Crystal record: WMoSeTe3 (C2/m)

The starting structure is that of MoTe2 (P6_3/mmc), with 1/2 of the Mo replaced by W and 1/4 of the Te replaced by Se in one ordered arrangement.

How was it computed?
rev-vdW-DF2: plane-wave DFT (VASP), gave the structure
HSE06@PBE: hybrid DFT (GPAW), at the rev-vdW-DF2 geometry
GLLB-SC: DFT with a model potential (GPAW), at the rev-vdW-DF2 geometry

Computing times, on virtual CPUs of a shared server
Method | k-points | One run
rev-vdW-DF2 (VASP) | 8×5×8 | not given
GLLB-SC (GPAW) | 8×5×8 | 10 min on 8 CPUs
HSE06@PBE (GPAW) | 4×3×4 | 19 min on 8 CPUs
One run is the wall time to compute the 12-atom cell from scratch, at fixed geometry with those k-points, plus any analysis of its bands, orbitals and charges, which differs between methods.

The HSE06@PBE k-mesh misses a band edge, which was reached by a step of 0.14 eV along the rev-vdW-DF2 bands. Spin-orbit coupling is left out of the properties listed below, though the crystal holds Te and W.

Where are the atoms?
Monoclinic, C2/m (No. 12), with a = 28.436 Å, b = 3.479 Å, c = 6.016 Å, β = 101.4°
Se 4i (0.3141, 0, 0.658)
Mo 4i (0.1275, 0, 0.445)
Te 4i (0.0627, 0, 0.724), 4i (0.8067, 0, 0.155), 4i (0.5602, 0, 0.225)
W 4i (0.3720, 0, 0.039)

What does the calculation predict?
Property | Method and value
Band gap (eV) | rev-vdW-DF2 gives 0.70, HSE06@PBE gives 1.13, GLLB-SC gives 1.16
Formation energy (eV/atom) | rev-vdW-DF2 gives −0.256
Volume per atom (Å³) | rev-vdW-DF2 gives 24.31
Harmonic-mean hole mass (m_e) | rev-vdW-DF2 gives 1.73

In rev-vdW-DF2 the gap is indirect; the valence edge is mainly Mo d and W d; the conduction edge is mainly Mo d and W d. In Quantum ESPRESSO, rev-vdW-DF2 gives a harmonic-mean hole mass of 1.51 m_e.